Relaxed structures: CaTe

One point defect at a time was put into CaTe: Ca vacancy; Cu interstitial. The perfect cell has 32 atoms. Its lattice was held, and the atoms relaxed.

A neutral Ca vacancy in CaTe (Fm-3m), 32-atom cell, relaxed in PBE:
{"group": "Im-3m", "cell": {"a": 12.787}, "sites": [["Ca", "6b", 0, 0, 0.5], ["Ca", "24h", 0, 0.2474, 0.2474], ["Te", "8c", 0.25, 0.25, 0.25], ["Te", "12d", 0, 0.25, 0.5], ["Te", "12e", 0, 0, 0.253]]}

A neutral Cu interstitial in CaTe (Fm-3m), 32-atom cell, spin-polarized, relaxed in PBE:
{"group": "I-43m", "cell": {"a": 12.787}, "sites": [["Ca", "8c", 0.1342, 0.1342, 0.8658], ["Ca", "24g", 0.1229, 0.1229, 0.374], ["Cu", "2a", 0, 0, 0], ["Te", "8c", 0.1215, 0.1215, 0.1215], ["Te", "24g", 0.1217, 0.3732, 0.3732]]}
